Relaxed structures: AlPO4

In AlPO4, every P atom was replaced by As or Sb. Each began in the structure of AlPO4, and the atoms and the lattice relaxed within its symmetry.

AlAsO4 (P3121), relaxed in PBEsol (VASP):
{"group": "P3_121", "cell": {"a": 5.05, "c": 11.326}, "sites": [["Al", "3a", 0, 0.457, "2/3"], ["As", "3b", 0, 0.4547, "1/6"], ["O", "6c", 0.1054, 0.7006, 0.2826], ["O", "6c", 0.1122, 0.7102, 0.7875]]}

AlSbO4 (P3121), relaxed in PBEsol (VASP):
{"group": "P3_121", "cell": {"a": 5.192, "c": 11.828}, "sites": [["Al", "3a", 0, 0.4481, "2/3"], ["O", "6c", 0.0789, 0.683, 0.7851], ["O", "6c", 0.1004, 0.7011, 0.2927], ["Sb", "3b", 0, 0.4458, "1/6"]]}

AlAsO4 (P3121), held on the lattice of AlPO4, relaxed in PBEsol (VASP):
{"group": "P3_121", "cell": {"a": 4.987, "c": 11.033}, "sites": [["Al", "3a", 0, 0.4496, "2/3"], ["As", "3b", 0, 0.4469, "1/6"], ["O", "6c", 0.0926, 0.6912, 0.2865], ["O", "6c", 0.098, 0.7025, 0.791]]}
